Relaxed structures: Ni3Al

In Ni3Al, every Al atom was replaced by Fe, Zn or Ga. Each began in the structure of Ni3Al, and the atoms and the lattice relaxed within its symmetry.

Ni3Al (I4/mmm), relaxed in r2SCAN (our DFT code):
{"group": "I4/mmm", "cell": {"a": 3.621, "c": 6.712}, "sites": [["Al", "2b", 0, 0, 0.5], ["Ni", "2a", 0, 0, 0], ["Ni", "4d", 0, 0.5, 0.25]]}

Ni3Al (I4/mmm), relaxed in optB86b-vdW (VASP):
{"group": "I4/mmm", "cell": {"a": 3.631, "c": 6.77}, "sites": [["Al", "2b", 0, 0, 0.5], ["Ni", "2a", 0, 0, 0], ["Ni", "4d", 0, 0.5, 0.25]]}

Ni3Al (I4/mmm), relaxed in MS1 (VASP):
{"group": "I4/mmm", "cell": {"a": 3.59, "c": 6.769}, "sites": [["Al", "2b", 0, 0, 0.5], ["Ni", "2a", 0, 0, 0], ["Ni", "4d", 0, 0.5, 0.25]]}

Ni3Al (I4/mmm), relaxed in r2SCAN+rVV10 (our DFT code):
{"group": "I4/mmm", "cell": {"a": 3.608, "c": 6.702}, "sites": [["Al", "2b", 0, 0, 0.5], ["Ni", "2a", 0, 0, 0], ["Ni", "4d", 0, 0.5, 0.25]]}

Ni3Al (I4/mmm), relaxed in HSE06 (our DFT code):
{"group": "I4/mmm", "cell": {"a": 3.691, "c": 6.459}, "sites": [["Al", "2b", 0, 0, 0.5], ["Ni", "2a", 0, 0, 0], ["Ni", "4d", 0, 0.5, 0.25]]}

Ni3Al (I4/mmm), relaxed in HISS (our DFT code) (doubtful: it relaxed to a cell whose proportions differ from the given one's by over 8%):
{"group": "I4/mmm", "cell": {"a": 3.712, "c": 6.301}, "sites": [["Al", "2b", 0, 0, 0.5], ["Ni", "2a", 0, 0, 0], ["Ni", "4d", 0, 0.5, 0.25]]}

Ni3Fe (I4/mmm), spin-polarized, relaxed in optB86b-vdW (VASP):
{"group": "I4/mmm", "cell": {"a": 3.51, "c": 7.023}, "sites": [["Fe", "2b", 0, 0, 0.5], ["Ni", "2a", 0, 0, 0], ["Ni", "4d", 0, 0.5, 0.25]]}

Ni3Fe (I4/mmm), spin-polarized, relaxed in MS1 (VASP):
{"group": "I4/mmm", "cell": {"a": 3.508, "c": 6.966}, "sites": [["Fe", "2b", 0, 0, 0.5], ["Ni", "2a", 0, 0, 0], ["Ni", "4d", 0, 0.5, 0.25]]}

Ni3Zn (I4/mmm), spin-polarized, relaxed in r2SCAN (our DFT code):
{"group": "I4/mmm", "cell": {"a": 3.575, "c": 6.902}, "sites": [["Ni", "2a", 0, 0, 0], ["Ni", "4d", 0, 0.5, 0.25], ["Zn", "2b", 0, 0, 0.5]]}

Ni3Zn (I4/mmm), spin-polarized, relaxed in optB86b-vdW (VASP):
{"group": "I4/mmm", "cell": {"a": 3.578, "c": 6.976}, "sites": [["Ni", "2a", 0, 0, 0], ["Ni", "4d", 0, 0.5, 0.25], ["Zn", "2b", 0, 0, 0.5]]}

Ni3Zn (I4/mmm), spin-polarized, relaxed in MS1 (VASP):
{"group": "I4/mmm", "cell": {"a": 3.564, "c": 6.876}, "sites": [["Ni", "2a", 0, 0, 0], ["Ni", "4d", 0, 0.5, 0.25], ["Zn", "2b", 0, 0, 0.5]]}

Ni3Zn (I4/mmm), spin-polarized, relaxed in r2SCAN+rVV10 (our DFT code):
{"group": "I4/mmm", "cell": {"a": 3.561, "c": 6.878}, "sites": [["Ni", "2a", 0, 0, 0], ["Ni", "4d", 0, 0.5, 0.25], ["Zn", "2b", 0, 0, 0.5]]}

Ni3Ga (I4/mmm), relaxed in r2SCAN (our DFT code):
{"group": "I4/mmm", "cell": {"a": 3.642, "c": 6.669}, "sites": [["Ga", "2b", 0, 0, 0.5], ["Ni", "2a", 0, 0, 0], ["Ni", "4d", 0, 0.5, 0.25]]}

Ni3Ga (I4/mmm), relaxed in optB86b-vdW (VASP):
{"group": "I4/mmm", "cell": {"a": 3.651, "c": 6.732}, "sites": [["Ga", "2b", 0, 0, 0.5], ["Ni", "2a", 0, 0, 0], ["Ni", "4d", 0, 0.5, 0.25]]}

Ni3Ga (I4/mmm), relaxed in MS1 (VASP):
{"group": "I4/mmm", "cell": {"a": 3.628, "c": 6.653}, "sites": [["Ga", "2b", 0, 0, 0.5], ["Ni", "2a", 0, 0, 0], ["Ni", "4d", 0, 0.5, 0.25]]}

Ni3Ga (I4/mmm), relaxed in r2SCAN+rVV10 (our DFT code):
{"group": "I4/mmm", "cell": {"a": 3.627, "c": 6.656}, "sites": [["Ga", "2b", 0, 0, 0.5], ["Ni", "2a", 0, 0, 0], ["Ni", "4d", 0, 0.5, 0.25]]}

Ni3Ga (I4/mmm), relaxed in HSE06 (our DFT code):
{"group": "I4/mmm", "cell": {"a": 3.708, "c": 6.464}, "sites": [["Ga", "2b", 0, 0, 0.5], ["Ni", "2a", 0, 0, 0], ["Ni", "4d", 0, 0.5, 0.25]]}

Ni3Ga (I4/mmm), relaxed in HISS (our DFT code):
{"group": "I4/mmm", "cell": {"a": 3.705, "c": 6.372}, "sites": [["Ga", "2b", 0, 0, 0.5], ["Ni", "2a", 0, 0, 0], ["Ni", "4d", 0, 0.5, 0.25]]}

Ni3Fe (I4/mmm), held on the lattice of Ni3Al, spin-polarized, relaxed in r2SCAN (our DFT code):
{"group": "I4/mmm", "cell": {"a": 3.62, "c": 6.713}, "sites": [["Fe", "2b", 0, 0, 0.5], ["Ni", "2a", 0, 0, 0], ["Ni", "4d", 0, 0.5, 0.25]]}

Ni3Fe (I4/mmm), held on the lattice of Ni3Al, spin-polarized, relaxed in PBEsol (our DFT code):
{"group": "I4/mmm", "cell": {"a": 3.604, "c": 6.743}, "sites": [["Fe", "2b", 0, 0, 0.5], ["Ni", "2a", 0, 0, 0], ["Ni", "4d", 0, 0.5, 0.25]]}

Ni3Fe (I4/mmm), held on the lattice of Ni3Al, spin-polarized, relaxed in optB86b-vdW (VASP):
{"group": "I4/mmm", "cell": {"a": 3.631, "c": 6.77}, "sites": [["Fe", "2b", 0, 0, 0.5], ["Ni", "2a", 0, 0, 0], ["Ni", "4d", 0, 0.5, 0.25]]}

Ni3Fe (I4/mmm), held on the lattice of Ni3Al, spin-polarized, relaxed in MS1 (VASP):
{"group": "I4/mmm", "cell": {"a": 3.59, "c": 6.77}, "sites": [["Fe", "2b", 0, 0, 0.5], ["Ni", "2a", 0, 0, 0], ["Ni", "4d", 0, 0.5, 0.25]]}

Ni3Fe (I4/mmm), held on the lattice of Ni3Al, spin-polarized, relaxed in r2SCAN+rVV10 (our DFT code):
{"group": "I4/mmm", "cell": {"a": 3.608, "c": 6.701}, "sites": [["Fe", "2b", 0, 0, 0.5], ["Ni", "2a", 0, 0, 0], ["Ni", "4d", 0, 0.5, 0.25]]}
